Relaxed structures: Nb7Ni6

A uniaxial stress strained Nb7Ni6 along [1-100]. Positive strain is tensile. The atoms and the rest of the lattice relaxed, so that the only stress is the imposed one.

Nb7Ni6 (R-3m), relaxed in r2SCAN (VASP):
{"group": "R-3m", "cell": {"a": 4.901, "c": 26.791}, "sites": [["Nb", "3a", 0, 0, 0], ["Nb", "6c", 0, 0, 0.1641], ["Nb", "6c", 0, 0, 0.3469], ["Nb", "6c", 0, 0, 0.4514], ["Ni", "18h", 0.0061, 0.503, 0.4116]]}

Nb7Ni6 (R-3m), -2% uniaxial strain along [1-100], relaxed in r2SCAN (VASP):
{"group": "C2/m", "cell": {"a": 8.32, "b": 4.935, "c": 9.402, "beta": 107.22}, "sites": [["Nb", "2a", 0, 0, 0], ["Nb", "4i", 0.0486, 0.5, 0.6463], ["Nb", "4i", 0.1524, 0.5, 0.9597], ["Nb", "4i", 0.1637, 0, 0.4922], ["Ni", "4i", 0.0913, 0, 0.7645], ["Ni", "8j", 0.1627, 0.2543, 0.2347]]}

Nb7Ni6 (R-3m), -2% uniaxial strain along [1-100], relaxed in PBEsol (VASP):
{"group": "C2/m", "cell": {"a": 8.263, "b": 4.902, "c": 9.341, "beta": 107.22}, "sites": [["Nb", "2a", 0, 0, 0], ["Nb", "4i", 0.0484, 0.5, 0.6458], ["Nb", "4i", 0.1521, 0.5, 0.9587], ["Nb", "4i", 0.1638, 0, 0.4926], ["Ni", "4i", 0.091, 0, 0.7641], ["Ni", "8j", 0.1626, 0.254, 0.2349]]}

Nb7Ni6 (R-3m), -1% uniaxial strain along [1-100], relaxed in r2SCAN (VASP):
{"group": "C2/m", "cell": {"a": 8.405, "b": 4.918, "c": 9.384, "beta": 107.4}, "sites": [["Nb", "2a", 0, 0, 0], ["Nb", "4i", 0.0486, 0.5, 0.6461], ["Nb", "4i", 0.1527, 0.5, 0.9594], ["Nb", "4i", 0.1639, 0, 0.4923], ["Ni", "4i", 0.0914, 0, 0.7648], ["Ni", "8j", 0.1629, 0.2544, 0.2348]]}

Nb7Ni6 (R-3m), -1% uniaxial strain along [1-100], relaxed in PBEsol (VASP):
{"group": "C2/m", "cell": {"a": 8.348, "b": 4.884, "c": 9.325, "beta": 107.4}, "sites": [["Nb", "2a", 0, 0, 0], ["Nb", "4i", 0.0485, 0.5, 0.6457], ["Nb", "4i", 0.1524, 0.5, 0.9585], ["Nb", "4i", 0.164, 0, 0.4927], ["Ni", "4i", 0.091, 0, 0.7644], ["Ni", "8j", 0.1629, 0.2541, 0.2351]]}

Nb7Ni6 (R-3m), +1% uniaxial strain along [1-100], relaxed in r2SCAN (VASP):
{"group": "C2/m", "cell": {"a": 8.574, "b": 4.886, "c": 9.352, "beta": 107.76}, "sites": [["Nb", "2a", 0, 0, 0], ["Nb", "4i", 0.0487, 0.5, 0.6458], ["Nb", "4i", 0.1535, 0.5, 0.9592], ["Nb", "4i", 0.1643, 0, 0.4924], ["Ni", "4i", 0.0914, 0, 0.7653], ["Ni", "8j", 0.1634, 0.2547, 0.235]]}

Nb7Ni6 (R-3m), +1% uniaxial strain along [1-100], relaxed in PBEsol (VASP):
{"group": "C2/m", "cell": {"a": 8.516, "b": 4.852, "c": 9.293, "beta": 107.75}, "sites": [["Nb", "2a", 0, 0, 0], ["Nb", "4i", 0.0485, 0.5, 0.6454], ["Nb", "4i", 0.1532, 0.5, 0.9584], ["Nb", "4i", 0.1645, 0, 0.4929], ["Ni", "4i", 0.0911, 0, 0.7651], ["Ni", "8j", 0.1634, 0.2543, 0.2354]]}

Nb7Ni6 (R-3m), +2% uniaxial strain along [1-100], relaxed in r2SCAN (VASP):
{"group": "C2/m", "cell": {"a": 8.659, "b": 4.872, "c": 9.336, "beta": 107.93}, "sites": [["Nb", "2a", 0, 0, 0], ["Nb", "4i", 0.0488, 0.5, 0.6457], ["Nb", "4i", 0.154, 0.5, 0.9593], ["Nb", "4i", 0.1645, 0, 0.4925], ["Ni", "4i", 0.0913, 0, 0.7656], ["Ni", "8j", 0.1638, 0.2548, 0.2351]]}

Nb7Ni6 (R-3m), +2% uniaxial strain along [1-100], relaxed in PBEsol (VASP):
{"group": "C2/m", "cell": {"a": 8.6, "b": 4.838, "c": 9.277, "beta": 107.91}, "sites": [["Nb", "2a", 0, 0, 0], ["Nb", "4i", 0.0486, 0.5, 0.6454], ["Nb", "4i", 0.1537, 0.5, 0.9585], ["Nb", "4i", 0.1646, 0, 0.493], ["Ni", "4i", 0.0911, 0, 0.7654], ["Ni", "8j", 0.1638, 0.2544, 0.2355]]}

Nb7Ni6 (R-3m), +2% uniaxial strain along [1-100], other dimensions held, relaxed in r2SCAN (VASP):
{"group": "C2/m", "cell": {"a": 8.659, "b": 4.901, "c": 9.385, "beta": 107.91}, "sites": [["Nb", "2a", 0, 0, 0], ["Nb", "4i", 0.0488, 0.5, 0.6459], ["Nb", "4i", 0.1539, 0.5, 0.9595], ["Nb", "4i", 0.1643, 0, 0.4922], ["Ni", "4i", 0.0914, 0, 0.7655], ["Ni", "8j", 0.1636, 0.2548, 0.2351]]}

Nb7Ni6 (R-3m), +2% uniaxial strain along [1-100], other dimensions held, relaxed in PBEsol (VASP):
{"group": "C2/m", "cell": {"a": 8.6, "b": 4.868, "c": 9.325, "beta": 107.9}, "sites": [["Nb", "2a", 0, 0, 0], ["Nb", "4i", 0.0486, 0.5, 0.6455], ["Nb", "4i", 0.1535, 0.5, 0.9587], ["Nb", "4i", 0.1645, 0, 0.4927], ["Ni", "4i", 0.0911, 0, 0.7652], ["Ni", "8j", 0.1636, 0.2543, 0.2355]]}
